Relaxed structures: RbEuAsS3

One point defect at a time was put into RbEuAsS3: Eu vacancy; Rb interstitial; H interstitial. The perfect cell has 24 atoms. Its lattice was held, and the atoms relaxed.

RbEuAsS3 (P21/c), spin-polarized, relaxed in PBEsol:
{"group": "P2_1/c", "cell": {"a": 9.045, "b": 8.107, "c": 8.623, "beta": 104.01}, "sites": [["As", "4e", 0.2807, 0.053, 0.6472], ["Eu", "4e", 0.4389, 0.7193, 0.4659], ["Rb", "4e", 0.0892, 0.0711, 0.2295], ["S", "4e", 0.1702, 0.6906, 0.0668], ["S", "4e", 0.2569, 0.0835, 0.9], ["S", "4e", 0.4655, 0.0225, 0.2814]]}

RbEuAsS3 (P21/c), spin-polarized, relaxed in r2SCAN:
{"group": "P2_1/c", "cell": {"a": 9.166, "b": 8.327, "c": 8.802, "beta": 104.13}, "sites": [["As", "4e", 0.2789, 0.049, 0.6493], ["Eu", "4e", 0.4392, 0.7183, 0.4689], ["Rb", "4e", 0.0931, 0.0729, 0.2287], ["S", "4e", 0.1708, 0.687, 0.071], ["S", "4e", 0.2534, 0.0813, 0.8947], ["S", "4e", 0.4703, 0.0193, 0.2826]]}

A neutral Eu vacancy in RbEuAsS3 (P21/c), 24-atom cell, spin-polarized, relaxed in PBEsol:
23
Lattice="0 8.1073 0 -2.2234 0 8.3317 9.0439 0 0.1473" pbc="T T T"
Eu 5.061 1.745 0.357
S 1.422 5.543 0.36
S 6.255 7.353 1.018
As 2.177 3.609 1.224
S 4.314 4.213 1.779
Rb 0.225 0.327 2.051
S 3.419 0.561 2.42
Rb 7.574 4.647 2.447
As 5.329 7.699 3.09
S 1.301 3.308 3.246
S 6.424 1.464 3.731
Eu 3.843 2.639 4.309
S 0.596 6.417 5.067
S 5.563 4.68 5.188
As 1.226 0.379 5.463
S 3.383 0.22 6.144
Rb -0.743 3.347 6.055
Rb 6.568 7.543 6.525
S 2.555 3.732 6.615
As 4.683 4.434 7.208
S 0.424 0.665 7.578
Eu 1.794 6.25 7.788
S 5.519 2.572 8.137

A neutral Eu vacancy in RbEuAsS3 (P21/c), 24-atom cell, spin-polarized, relaxed in r2SCAN:
23
Lattice="0 8.3266 0 -2.2709 0 8.5038 9.1651 0 0.131" pbc="T T T"
Eu 5.118 1.784 0.306
S 1.465 5.672 0.406
S 6.329 7.599 1.043
As 2.202 3.728 1.251
S 4.364 4.275 1.782
Rb 0.264 0.37 2.089
S 3.521 0.593 2.464
Rb 7.659 4.806 2.48
As 5.432 7.96 3.123
S 1.331 3.429 3.267
S 6.523 1.489 3.796
Eu 3.914 2.724 4.358
S 0.579 6.61 5.203
S 5.634 4.766 5.34
As 1.173 0.353 5.61
S 3.348 0.253 6.235
Rb -0.742 3.414 6.187
Rb 6.585 7.714 6.647
S 2.604 3.848 6.732
As 4.727 4.524 7.345
S 0.39 0.637 7.721
Eu 1.798 6.399 7.95
S 5.545 2.657 8.264

A neutral Rb interstitial in RbEuAsS3 (P21/c), 24-atom cell, spin-polarized, relaxed in PBEsol:
25
Lattice="0 8.1073 0 -2.2234 0 8.3317 9.0439 0 0.1473" pbc="T T T"
Eu 4.696 1.77 0.248
S 1.5 5.539 0.608
S 6.679 7.85 0.924
As 2.374 3.585 1.285
Rb 0.639 0.418 1.839
S 4.473 4.235 1.946
Rb 7.941 4.528 2.033
As 6.796 1.637 2.284
S 3.599 8.095 2.37
S 1.51 3.25 3.321
Rb 6.186 6.706 3.564
Eu 2.708 5.81 3.88
Eu 4.056 1.997 4.275
S 6.754 1.321 4.534
S 0.077 6.448 4.644
S 5.004 4.609 5.177
As 0.818 0.361 5.33
S 2.999 7.92 6.003
Rb -1.005 3.55 6.188
S 2.095 3.956 6.651
Rb 6.365 7.304 6.875
As 4.198 4.495 7.24
S 0.111 0.558 7.452
S 5.103 2.557 7.793
Eu 1.892 6.465 8.329

A neutral Rb interstitial in RbEuAsS3 (P21/c), 24-atom cell, spin-polarized, relaxed in r2SCAN:
25
Lattice="0 8.3266 0 -2.2709 0 8.5038 9.1651 0 0.131" pbc="T T T"
Eu 4.778 1.814 0.263
S 1.489 5.642 0.58
S 6.786 8.094 0.991
As 2.373 3.72 1.297
Rb 0.662 0.449 1.855
S 4.464 4.363 1.957
Rb 7.986 4.635 2.017
As 6.884 1.657 2.35
S 3.63 8.284 2.451
S 1.5 3.383 3.319
Rb 6.279 6.88 3.641
Eu 2.74 5.96 3.998
Eu 4.056 2.048 4.374
S 6.773 1.345 4.581
S 0.084 6.674 4.786
S 5.097 4.732 5.273
As 0.865 0.339 5.476
S 3.024 8.12 6.147
Rb -0.984 3.612 6.258
S 2.18 4.075 6.781
Rb 6.405 7.536 7.013
As 4.296 4.582 7.329
S 0.108 0.576 7.566
S 5.166 2.64 7.884
Eu 1.878 6.645 8.524

A neutral H interstitial in RbEuAsS3 (P21/c), 24-atom cell, spin-polarized, relaxed in PBEsol:
25
Lattice="0 8.1073 0 -2.2234 0 8.3317 9.0439 0 0.1473" pbc="T T T"
S 1.392 5.573 0.446
Eu 5.012 1.709 0.49
S 6.416 7.344 0.928
As 2.194 3.632 1.257
S 4.351 4.274 1.801
Rb 0.202 0.614 1.924
S 3.289 0.4 2.339
Rb 7.661 4.55 2.298
As 5.997 7.487 3.134
S 1.473 3.64 3.381
H 7.44 6.992 3.564
S 6.474 1.516 3.657
Eu 3.14 6.101 3.759
Eu 3.809 2.275 4.368
S 0.545 6.518 4.915
S 5.361 4.663 5.081
As 1.242 0.464 5.438
Rb -0.829 3.415 6.041
S 3.385 7.992 6.06
S 2.462 3.665 6.626
Rb 6.593 7.486 6.605
As 4.553 4.401 7.178
S 0.414 0.695 7.514
Eu 1.789 6.29 7.926
S 5.464 2.514 7.969

A neutral H interstitial in RbEuAsS3 (P21/c), 24-atom cell, spin-polarized, relaxed in r2SCAN:
25
Lattice="0 8.3266 0 -2.2709 0 8.5038 9.1651 0 0.131" pbc="T T T"
Eu 5.048 1.737 0.471
S 1.423 5.713 0.508
S 6.511 7.583 0.963
As 2.215 3.774 1.295
S 4.383 4.366 1.823
Rb 0.236 0.711 1.909
Rb 7.733 4.689 2.33
S 3.343 0.394 2.389
As 6.166 7.73 3.178
S 1.487 3.738 3.405
H 7.604 7.257 3.538
S 6.586 1.536 3.725
Eu 3.175 6.276 3.823
Eu 3.858 2.319 4.42
S 0.552 6.668 5.081
S 5.404 4.756 5.22
As 1.198 0.413 5.556
Rb -0.838 3.487 6.171
S 3.363 8.242 6.159
S 2.498 3.765 6.76
Rb 6.614 7.644 6.755
As 4.583 4.484 7.303
S 0.376 0.68 7.619
S 5.497 2.614 8.106
Eu 1.798 6.456 8.1
